Magnetic moments of Ba3Sr2Mn5O15 (P-3m1)

The starting structure is that of BaVO3 (P-3m1), with V replaced by Mn, and the Ba on one of its sites replaced by Sr.

Method
VASP relaxed the atoms and the lattice in PBE+U, with PBE PAW potentials (O, Mn_pv, Sr_sv, Ba_sv_GW), a 520 eV cutoff, Gaussian smearing of 0.05 eV, U = 3.9 eV on Mn d and 5×5×2 k-points along the computed cell's own vectors. r2SCAN was run once at that geometry, with no U, from the same starting spins. The spins are collinear and spin–orbit coupling is left out, so no moment has an orbital part. An atom's moment is the part within a sphere round it, so the atoms' moments needn't add up to the cell's. In a test, such moments on V to Ni lay typically 0.2 to 0.4 μB from measured ordered moments. In a test, a search of spin orders like the one below ended with antiparallel spins for three in four known antiferromagnets, and with parallel ones for seven in eight ferromagnets.

Computing times, on virtual CPUs of a shared Intel Xeon server
Method | k-points | Work | Runs | Total CPU time
PBE+U (VASP) | 5×5×2 | 1 cell of 25 atoms, relaxed | 8 | 4.3 h
r2SCAN (VASP) | 5×5×2 | 1 cell of 25 atoms, fixed geometry | 1 | 64 min
A total includes any relaxation, mostly from another method's geometry, and further runs for band edges, spin states, other properties or references, whose cells and meshes can differ.

The PBE+U formation energy is against the pure elements, each relaxed by the same method but with no U on Mn. It includes the fitted corrections of Wang et al. (2021) that the Materials Project uses: −0.687 eV for each O and −1.668 eV for each Mn. In a test on known compounds, such values lay typically 0.05 eV per atom from measured enthalpies, and over 0.18 in one case of ten. It doesn't show whether the crystal is stable against other compounds.

Structure
The crystal is trigonal (P-3m1). Its 25-atom cell in POSCAR format:
Ba3Sr2Mn5O15
1.0
5.6101 0 0
-2.805 4.8585 0
0 0 11.5992
O Mn Sr Ba
15 5 2 3
Direct
0.8502 0.1498 0.3917
0.8502 0.7004 0.3917
0.2996 0.1498 0.3917
0.7004 0.8502 0.6083
0.1498 0.2996 0.6083
0.1498 0.8502 0.6083
0.83 0.17 0.8054
0.83 0.66 0.8054
0.34 0.17 0.8054
0.66 0.83 0.1946
0.5 0 0
0 0.5 0
0.17 0.34 0.1946
0.17 0.83 0.1946
0.5 0.5 0
0 0 0.5
0.6667 0.3333 0.9027
0.3333 0.6667 0.0973
0 0 0.2829
0 0 0.7171
0.6667 0.3333 0.1926
0.3333 0.6667 0.8074
0.6667 0.3333 0.6032
0.3333 0.6667 0.3968
0 0 0

Spin moments in μB, in the same order of atoms:
PBE+U: 0.02 0.02 0.02 0.02 0.02 0.02 −0.06 −0.06 −0.06 −0.06 −0.02 −0.02 −0.06 −0.06 −0.02 2.99 3.10 3.10 −3.00 −3.00 0.00 0.00 0.00 0.00 0.01
r2SCAN: 0.03 0.03 0.03 0.03 0.03 0.03 −0.04 −0.04 −0.04 −0.04 0.05 0.05 −0.04 −0.04 0.05 2.76 2.79 2.79 −2.76 −2.76 0.00 0.00 0.00 0.00 0.01

Results
Property | Method and value
Net spin moment of the 25-atom cell | PBE+U gives 3.00 μB, r2SCAN gives 3.01 μB
Formation energy | PBE+U gives −2.459 eV/atom
Volume | PBE+U gives 12.65 Å³ per atom

In PBE+U the state given has antiparallel spins that don't cancel, and a gap at the computed k-points. Its spins started with sizes of 5 μB on Mn. The crystal was first relaxed from a start with parallel spins, and two other patterns of signs were then tried at that geometry. The lower lay 10 meV per atom of Mn below the first state, so it was relaxed in its turn and is the one given. The first had parallel spins, with a net moment of 15.01 μB for this cell. An order that wasn't tried may lie lower. The relaxation kept the symmetry of the atoms and their starting spins. Any distortions of under 0.02 Å were then averaged out.